Relaxed structures: PbO2

In PbO2, one Pb atom in 8 was replaced by Ni or Zn. All runs used one cell of 24 atoms, in which the atoms and the lattice relaxed.

PbO2 (Pbcn), relaxed in CAM-B3LYP:
{"group": "Pbcn", "cell": {"a": 4.967, "b": 5.967, "c": 5.425}, "sites": [["O", "8d", 0.2296, 0.1025, 0.575], ["Pb", "4c", 0, 0.1746, 0.25]]}

Ni substituting for Pb in PbO2 (Pbcn), 1 in 8, relaxed in r2SCAN:
24
Lattice="-5.0225 0 -5.4475 4.8686 0 -5.3072 4.9455 -5.8467 0.0702" pbc="T T T"
Pb 2.338 -4.04 -9.375
Pb -0.114 -1.002 -9.265
O 3.482 -2.311 -8.497
O 3.81 -5.174 -8.229
O 1.174 -3.412 -7.69
O 0.997 -0.457 -7.497
Ni 4.849 -4.952 -6.652
Pb 2.502 -1.9 -6.678
O -1.19 -0.457 -5.947
O 3.691 -3.643 -5.82
O -1.366 -3.412 -5.753
O 3.665 -0.502 -5.562
O 5.889 -5.174 -5.074
O 1.129 -5.352 -5.034
O 1.302 -2.413 -4.983
O 6.217 -2.311 -4.806
Pb -0.078 -1.002 -4.178
Pb 2.415 -4.036 -3.998
O 3.701 -5.352 -2.962
O 3.528 -2.413 -3.013
O 1.165 -0.502 -2.434
O 1.139 -3.643 -2.176
Pb 4.926 -4.802 -1.274
Pb 2.328 -1.9 -1.317

Ni substituting for Pb in PbO2 (Pbcn), 1 in 8, relaxed in PBEsol:
24
Lattice="-5.0718 0 -5.4503 4.8886 0 -5.2843 4.9802 -5.8091 0.083" pbc="T T T"
Pb 2.33 -4.051 -9.351
Pb -0.136 -1.018 -9.249
O 3.489 -2.329 -8.459
O 3.815 -5.16 -8.18
O 1.148 -3.35 -7.69
O 0.99 -0.423 -7.497
Pb 2.501 -1.86 -6.656
Ni 4.866 -4.908 -6.626
O -1.219 -0.423 -5.922
O 3.728 -3.595 -5.781
O -1.377 -3.35 -5.728
O 3.65 -0.458 -5.505
O 1.143 -5.359 -5.058
O 5.917 -5.16 -5.072
O 1.287 -2.432 -4.983
O 6.242 -2.329 -4.793
Pb -0.093 -1.018 -4.169
Pb 2.421 -4.04 -3.984
O 3.556 -2.432 -2.985
O 3.699 -5.359 -2.91
O 1.193 -0.458 -2.463
O 1.115 -3.595 -2.187
Pb 4.957 -4.743 -1.259
Pb 2.342 -1.86 -1.312

Ni substituting for Pb in PbO2 (Pbcn), 1 in 8, relaxed in r2SCAN+rVV10:
24
Lattice="-5.0242 0 -5.424 4.8637 0 -5.2782 4.9439 -5.7996 0.0729" pbc="T T T"
Pb 2.331 -4.034 -9.328
Pb -0.117 -1.013 -9.218
O 3.479 -2.311 -8.449
O 3.81 -5.134 -8.187
O 1.163 -3.364 -7.661
O 0.996 -0.444 -7.463
Ni 4.844 -4.901 -6.616
Pb 2.5 -1.866 -6.646
O -1.197 -0.444 -5.915
O 3.692 -3.6 -5.785
O -1.363 -3.364 -5.716
O 3.645 -0.474 -5.512
O 1.137 -5.332 -5.026
O 5.877 -5.134 -5.046
O 1.296 -2.409 -4.964
O 6.209 -2.311 -4.783
Pb -0.083 -1.013 -4.16
Pb 2.412 -4.02 -3.977
O 3.527 -2.409 -2.989
O 3.686 -5.332 -2.928
O 1.178 -0.474 -2.442
O 1.131 -3.6 -2.169
Pb 4.924 -4.743 -1.265
Pb 2.324 -1.866 -1.308

Zn substituting for Pb in PbO2 (Pbcn), 1 in 8, spin-polarized, relaxed in r2SCAN:
24
Lattice="-4.9829 0 -5.5201 4.8331 0 -5.3848 4.908 -6.032 0.0676" pbc="T T T"
Pb 2.323 -4.098 -9.508
Pb -0.131 -0.976 -9.461
O 3.448 -2.353 -8.609
O 3.758 -5.306 -8.474
O 1.182 -3.606 -7.751
O 0.883 -0.66 -7.513
Pb 2.443 -2.036 -6.754
Zn 4.814 -4.928 -6.748
O -1.07 -0.66 -6.118
O -1.37 -3.606 -5.88
O 3.544 -3.689 -5.842
O 3.659 -0.58 -5.735
O 1.166 -5.507 -5.067
O 5.87 -5.306 -5.021
O 1.244 -2.422 -5.01
O 6.181 -2.353 -4.887
Pb -0.056 -0.976 -4.171
Pb 2.398 -4.063 -4.056
O 3.551 -2.422 -3.101
O 3.63 -5.507 -3.044
O 1.137 -0.58 -2.376
O 1.252 -3.689 -2.269
Pb 2.352 -2.036 -1.357
Pb 4.889 -5.023 -1.295

Zn substituting for Pb in PbO2 (Pbcn), 1 in 8, spin-polarized, relaxed in PBEsol:
24
Lattice="-4.9794 0 -5.5569 4.8235 0 -5.4151 4.9014 -6.014 0.0709" pbc="T T T"
Pb 2.314 -4.121 -9.565
Pb -0.13 -0.975 -9.512
O 3.453 -2.376 -8.662
O 3.743 -5.313 -8.526
O 1.171 -3.578 -7.805
O 0.918 -0.619 -7.583
Zn 4.804 -4.925 -6.787
Pb 2.439 -2.016 -6.804
O -1.113 -0.619 -6.132
O 3.571 -3.653 -5.868
O -1.366 -3.578 -5.91
O 3.648 -0.565 -5.759
O 1.196 -5.509 -5.12
O 1.229 -2.435 -5.06
O 5.865 -5.313 -5.047
O 6.155 -2.376 -4.912
Pb -0.065 -0.975 -4.203
Pb 2.392 -4.043 -4.079
O 3.555 -2.435 -3.098
O 3.589 -5.509 -3.038
O 1.137 -0.565 -2.399
O 1.214 -3.653 -2.29
Pb 2.345 -2.016 -1.354
Pb 4.882 -5.002 -1.301

Zn substituting for Pb in PbO2 (Pbcn), 1 in 8, spin-polarized, relaxed in r2SCAN+rVV10:
24
Lattice="-4.9692 0 -5.5023 4.8183 0 -5.3659 4.8937 -5.997 0.0682" pbc="T T T"
Pb 2.315 -4.089 -9.476
Pb -0.127 -0.981 -9.426
O 3.444 -2.354 -8.577
O 3.753 -5.279 -8.444
O 1.171 -3.569 -7.732
O 0.888 -0.642 -7.488
Zn 4.799 -4.897 -6.724
Pb 2.44 -2.013 -6.732
O -1.077 -0.642 -6.097
O -1.359 -3.569 -5.853
O 3.542 -3.66 -5.819
O 3.637 -0.56 -5.702
O 1.18 -5.494 -5.064
O 5.846 -5.279 -5.005
O 1.235 -2.422 -5.001
O 6.155 -2.354 -4.872
Pb -0.062 -0.981 -4.16
Pb 2.39 -4.047 -4.041
O 3.546 -2.422 -3.082
O 3.601 -5.494 -3.019
O 1.143 -0.56 -2.381
O 1.239 -3.66 -2.264
Pb 2.34 -2.013 -1.351
Pb 4.875 -4.983 -1.29
